Relaxed structures: K2Li2HfSe4

Films of K2Li2HfSe4 with (010) faces were cut to different thicknesses. Each has the bulk's composition, and bare surfaces. Indices refer to the conventional cell of the ordered crystal (C2/m). The in-plane lattice was held at the bulk's, and all atoms relaxed.

The (010) surface of K2Li2HfSe4 (C2/m), 4.0 Å film, relaxed in HSE06:
18
Lattice="14.2791 -0.0068 0 -1.3752 7.6144 0 0 0 14.9947" pbc="T T F"
Se 0.338 1.967 5.308
Se 12.566 5.64 5.308
K 11.504 2.547 5.683
K 1.399 5.061 5.683
Li 2.567 1.862 6.325
Li 10.337 5.746 6.325
Hf 0 0 6.787
Se 4.157 3.84 7.038
Se 8.747 3.768 7.038
Se 11.985 0.029 7.956
Se 0.919 7.578 7.956
Hf 6.452 3.804 8.207
Li 3.885 1.942 8.67
Li 9.019 5.666 8.67
K 9.227 1.25 9.312
K 3.677 6.358 9.312
Se 6.114 1.836 9.687
Se 6.79 5.771 9.687

The (010) surface of K2Li2HfSe4 (C2/m), 4.0 Å film, relaxed in PBEsol:
18
Lattice="14.1629 -0.0015 0 -1.3612 7.4919 0 0 0 14.9947" pbc="T T F"
Se 0.333 1.95 5.312
Se 12.469 5.54 5.312
K 11.415 2.505 5.711
K 1.386 4.985 5.711
Li 2.567 1.818 6.311
Li 10.235 5.672 6.311
Hf 0 0 6.799
Se 8.682 3.692 7.033
Se 4.12 3.799 7.033
Se 11.882 0.052 7.962
Se 0.92 7.438 7.962
Hf 6.401 3.745 8.196
Li 3.834 1.927 8.684
Li 8.967 5.563 8.684
K 9.148 1.239 9.283
K 3.653 6.252 9.283
Se 6.068 1.795 9.683
Se 6.733 5.696 9.683

The (010) surface of K2Li2HfSe4 (C2/m), 4.0 Å film, relaxed in r2SCAN:
18
Lattice="14.2609 0.0144 0 -1.3622 7.5832 0 0 0 14.9947" pbc="T T F"
Se 0.34 1.967 5.308
Se 12.559 5.631 5.308
K 11.485 2.548 5.668
K 1.414 5.049 5.668
Li 2.584 1.851 6.307
Li 10.314 5.746 6.307
Hf 0 0 6.785
Se 4.158 3.843 7.039
Se 8.741 3.754 7.039
Se 11.97 0.059 7.956
Se 0.929 7.539 7.956
Hf 6.449 3.799 8.209
Li 3.865 1.947 8.688
Li 9.034 5.65 8.688
K 9.225 1.265 9.326
K 3.674 6.333 9.326
Se 6.11 1.832 9.687
Se 6.789 5.766 9.687

The (010) surface of K2Li2HfSe4 (C2/m), 6.0 Å film, relaxed in HSE06:
27
Lattice="14.2791 -0.0068 0 -1.3752 7.6144 0 0 0 16.9894" pbc="T T F"
K 11.539 3.002 5.154
K 1.365 4.606 5.154
Se 4.284 3.008 5.828
Se 8.619 4.6 5.828
Li 2.375 1.324 6.516
Se 0.028 1.898 6.517
Se 12.876 5.709 6.517
Li 10.529 6.284 6.516
Hf 6.452 3.804 6.787
Hf 0 0 8.495
Se 11.52 0.073 8.495
Li 4.493 1.711 8.495
Se 7.056 2.005 8.495
K 11.939 3.289 8.495
K 0.965 4.319 8.495
Se 5.848 5.602 8.495
Li 8.411 5.896 8.495
Se 1.384 7.534 8.495
Hf 6.452 3.804 10.202
Li 2.375 1.324 10.473
Se 0.028 1.898 10.473
Se 12.876 5.709 10.473
Li 10.529 6.284 10.473
Se 4.284 3.008 11.161
Se 8.619 4.6 11.161
K 11.539 3.002 11.835
K 1.365 4.606 11.835

The (010) surface of K2Li2HfSe4 (C2/m), 6.0 Å film, relaxed in PBEsol:
27
Lattice="14.1629 -0.0015 0 -1.3612 7.4919 0 0 0 16.9894" pbc="T T F"
K 11.442 2.955 5.19
K 1.359 4.535 5.19
Se 4.225 2.968 5.868
Se 8.577 4.522 5.868
Li 2.343 1.266 6.501
Se 0.009 1.879 6.528
Se 12.793 5.611 6.528
Li 10.458 6.224 6.501
Hf 6.401 3.745 6.809
Hf 0 0 8.495
Se 11.423 0.094 8.495
Li 4.417 1.756 8.495
Se 7 1.948 8.495
K 11.827 3.263 8.495
K 0.975 4.227 8.495
Se 5.802 5.543 8.495
Li 8.384 5.734 8.495
Se 1.379 7.397 8.495
Hf 6.401 3.745 10.181
Li 2.343 1.266 10.488
Se 0.009 1.879 10.462
Se 12.793 5.611 10.462
Li 10.458 6.224 10.488
Se 4.225 2.968 11.121
Se 8.577 4.522 11.121
K 11.442 2.955 11.8
K 1.359 4.535 11.8

The (010) surface of K2Li2HfSe4 (C2/m), 6.0 Å film, relaxed in r2SCAN:
27
Lattice="14.2609 0.0144 0 -1.3622 7.5832 0 0 0 16.9894" pbc="T T F"
K 11.517 2.972 5.19
K 1.382 4.625 5.19
Se 4.288 2.996 5.829
Se 8.611 4.601 5.829
Li 2.388 1.304 6.504
Se 0.042 1.897 6.522
Se 12.857 5.701 6.522
Li 10.511 6.294 6.504
Hf 6.449 3.799 6.792
Hf 0 0 8.495
Se 11.492 0.118 8.495
Li 4.509 1.682 8.495
Se 7.072 2.006 8.495
K 11.919 3.31 8.495
K 0.98 4.287 8.495
Se 5.826 5.592 8.495
Li 8.39 5.916 8.495
Se 1.407 7.48 8.495
Hf 6.449 3.799 10.198
Li 2.388 1.304 10.485
Se 0.042 1.897 10.467
Se 12.857 5.701 10.467
Li 10.511 6.294 10.485
Se 4.288 2.996 11.16
Se 8.611 4.601 11.16
K 11.517 2.972 11.8
K 1.382 4.625 11.8

The (010) surface of K2Li2HfSe4 (C2/m), 8.0 Å film, relaxed in HSE06:
36
Lattice="14.2791 -0.0068 0 -1.3752 7.6144 0 0 0 18.9841" pbc="T T F"
Se 4.194 3.467 6.067
Se 8.71 4.141 6.067
Li 2.292 1.663 6.34
Li 10.612 5.945 6.34
Se -0.105 1.927 6.412
Se 13.009 5.681 6.412
K 9.097 0.798 6.574
K 3.807 6.81 6.574
Hf 6.452 3.804 7.139
Hf 0 0 7.989
K 11.757 3.211 8.165
K 1.147 4.396 8.165
Se 2.734 0.183 8.363
Se 10.17 7.425 8.363
Li 4.136 2.288 8.498
Li 8.768 5.32 8.498
Se 6.641 1.836 8.662
Se 6.263 5.772 8.662
Se -0.189 1.968 10.322
Se 13.093 5.64 10.322
Li 2.316 1.516 10.486
Li 10.588 6.092 10.486
Se 3.718 3.621 10.621
Se 9.186 3.986 10.621
K 8.974 0.586 10.819
K 3.93 7.022 10.819
Hf 6.452 3.804 10.995
Hf 0 0 11.845
K 11.634 2.999 12.41
K 1.27 4.608 12.41
Se 6.557 1.877 12.572
Li 4.16 2.141 12.644
Li 8.744 5.467 12.644
Se 6.347 5.73 12.572
Se 2.258 0.337 12.917
Se 10.646 7.271 12.917

The (010) surface of K2Li2HfSe4 (C2/m), 8.0 Å film, relaxed in PBEsol:
36
Lattice="14.1629 -0.0015 0 -1.3612 7.4919 0 0 0 18.9841" pbc="T T F"
Se 4.154 3.409 6.092
Se 8.648 4.082 6.092
Li 2.265 1.607 6.346
Li 10.536 5.883 6.346
Se -0.122 1.919 6.451
Se 12.923 5.571 6.451
K 9.002 0.771 6.617
K 3.8 6.72 6.617
Hf 6.401 3.745 7.165
Hf 0 0 8.026
K 11.643 3.176 8.195
K 1.158 4.314 8.195
Se 2.718 0.156 8.381
Se 10.084 7.334 8.381
Li 4.102 2.258 8.497
Li 8.699 5.232 8.497
Se 6.593 1.786 8.685
Se 6.208 5.705 8.685
Se -0.193 1.96 10.3
Se 12.994 5.531 10.3
Li 2.299 1.487 10.487
Li 10.503 6.004 10.487
Se 3.683 3.589 10.603
Se 9.119 3.902 10.603
K 8.92 0.568 10.79
K 3.881 6.923 10.79
Hf 6.401 3.745 10.958
Hf 0 0 11.819
K 11.562 2.973 12.367
K 1.24 4.517 12.367
Se 6.522 1.826 12.533
Se 6.279 5.664 12.533
Li 4.136 2.138 12.638
Li 8.666 5.352 12.638
Se 2.247 0.336 12.892
Se 10.555 7.154 12.892

The (010) surface of K2Li2HfSe4 (C2/m), 8.0 Å film, relaxed in r2SCAN:
36
Lattice="14.2609 0.0144 0 -1.3622 7.5832 0 0 0 18.9841" pbc="T T F"
Se 4.191 3.466 6.066
Se 8.707 4.132 6.066
Li 2.29 1.658 6.312
Li 10.609 5.94 6.312
Se -0.113 1.927 6.411
Se 13.012 5.671 6.411
K 9.071 0.785 6.57
K 3.827 6.813 6.57
Hf 6.449 3.799 7.139
Hf 0 0 7.981
K 11.737 3.221 8.184
K 1.162 4.377 8.184
Se 2.731 0.183 8.361
Se 10.168 7.415 8.361
Li 4.134 2.286 8.496
Li 8.764 5.312 8.496
Se 6.639 1.829 8.655
Se 6.26 5.769 8.655
Se -0.189 1.97 10.329
Se 13.088 5.628 10.329
Li 2.315 1.513 10.488
Li 10.584 6.085 10.488
Se 3.719 3.616 10.623
Se 9.18 3.982 10.623
K 8.974 0.593 10.8
K 3.925 7.005 10.8
Hf 6.449 3.799 11.003
Hf 0 0 11.845
K 11.639 3.029 12.414
K 1.26 4.569 12.414
Se 6.562 1.872 12.573
Se 6.337 5.726 12.573
Li 4.16 2.141 12.672
Li 8.739 5.457 12.672
Se 2.258 0.333 12.918
Se 10.641 7.265 12.918
